Relaxed structures: Mn5Pt

In Mn5Pt, every Mn atom was replaced by Nb or Ta. Each began in the structure of Mn5Pt, and the atoms and the lattice relaxed within its symmetry.

Nb5Pt (Cmmm), unstable to distortion according to a learned potential, relaxed in HSE06 (our DFT code):
{"group": "Cmmm", "cell": {"a": 4.613, "b": 13.48, "c": 3.32}, "sites": [["Nb", "2a", 0, 0, 0], ["Nb", "4i", 0, 0.3318, 0], ["Nb", "4j", 0, 0.1625, 0.5], ["Pt", "2c", 0, 0.5, 0.5]]}

Nb5Pt (Cmmm), unstable to distortion according to a learned potential, relaxed in WC (SIESTA):
{"group": "Cmmm", "cell": {"a": 4.593, "b": 13.496, "c": 3.32}, "sites": [["Nb", "2a", 0, 0, 0], ["Nb", "4i", 0, 0.3322, 0], ["Nb", "4j", 0, 0.1631, 0.5], ["Pt", "2c", 0, 0.5, 0.5]]}
